Crystal record: HfV4C5 (R-3m)

HfV4C5 was built from HfTi4C5 (R-3m; itself made from TiC by substitution) by replacing Ti by V.

VASP relaxed the cell in r2SCAN, with PBE PAW potentials (C, V_sv, Hf_pv), a 520 eV cutoff, Gaussian smearing of 0.1 eV. A copy was also relaxed with PBEsol (VASP) and the machine-learned potential SevenNet-l3i5.

Computing times, on virtual CPUs of a shared Intel Xeon server
Method | k-points | One run
r2SCAN (VASP) | 11×11×11 | 5 min on 4 CPUs
PBEsol (VASP) | 11×11×11 | 3.4 min on 2 CPUs
SevenNet-l3i5 | n/a | 1 s on 1 CPU
One run is the wall time to compute the 10-atom cell from scratch, at fixed geometry with those k-points, plus any analysis of its bands, orbitals and charges, which differs between methods.

The formation energy's elemental references include diamond-cubic C. The density of states is a broadened average over interpolated bands, and can be 20% or more from the value at the Fermi level itself.

The crystal is trigonal (R-3m). Its primitive cell in POSCAR format:
HfV4C5
1.0
3.0127 0 0
1.5064 -2.6091 0
-1.5064 0.8697 -12.2183
C V Hf
5 4 1
Direct
0.205 0.205 0.6149
0.795 0.795 0.3851
0.3973 0.3973 0.1919
0 0 0
0.6027 0.6027 0.8081
0.9042 0.9042 0.7125
0.0958 0.0958 0.2875
0.7 0.7 0.0999
0.3 0.3 0.9001
0.5 0.5 0.5

At 0 K, SevenNet-l3i5 finds it unstable, with imaginary vibration in a supercell of 40 atoms (down to 123i cm⁻¹).

Property | Method and value
Formation energy (eV/atom) | r2SCAN gives −0.650, PBEsol gives −0.571, SevenNet-l3i5 gives −0.534
Volume per atom (Å³) | r2SCAN gives 9.60, PBEsol gives 9.41, SevenNet-l3i5 gives 9.67
Bulk modulus (GPa) | SevenNet-l3i5 gives 291
Density of states at E_F (states/eV per atom) | r2SCAN gives 0.34, PBEsol gives 0.36

It has no band gap in r2SCAN, and the states at the Fermi level are mainly V d.